Relaxed structures: PtNi6

In PtNi6, a fraction x of the Ni atoms was replaced by Cu. Every composition used one cell of 7 atoms with 6 of these sites, and the atoms and the lattice relaxed.

PtNi6 (R-3), spin-polarized, relaxed in PBEsol:
{"group": "R-3", "cell": {"a": 6.629, "c": 6.146}, "sites": [["Ni", "18f", 0.0437, 0.808, 0.1618], ["Pt", "3b", 0, 0, 0.5]]}

PtCu2Ni4 (P-1), spin-polarized, relaxed in PBEsol:
{"group": "P-1", "cell": {"a": 4.364, "b": 4.366, "c": 4.382, "alpha": 99.42, "beta": 99.45, "gamma": 99.74}, "sites": [["Cu", "2i", 0.0748, 0.7975, 0.6489], ["Ni", "2i", 0.2116, 0.3589, 0.9317], ["Ni", "2i", 0.3557, 0.9239, 0.2064], ["Pt", "1h", 0.5, 0.5, 0.5]]}

PtCu4Ni2 (P-1), relaxed in PBEsol:
{"group": "P-1", "cell": {"a": 4.394, "b": 4.405, "c": 4.408, "alpha": 99.75, "beta": 99.67, "gamma": 99.13}, "sites": [["Cu", "2i", 0.204, 0.3504, 0.924], ["Cu", "2i", 0.3523, 0.9276, 0.2054], ["Ni", "2i", 0.0703, 0.7868, 0.6385], ["Pt", "1h", 0.5, 0.5, 0.5]]}

PtCu5Ni (P1), relaxed in PBEsol:
7
Lattice="3.3738 1.9624 2.1009 -3.3582 1.9522 2.0853 -0.0011 -3.9015 2.0808" pbc="T T T"
Cu 0.502 -2.519 3.093
Pt -0.002 -0.002 3.122
Ni -2.404 0.842 3.115
Cu 1.937 1.703 3.121
Cu -1.935 -1.688 3.154
Cu 2.431 -0.815 3.154
Cu -0.478 2.524 3.175
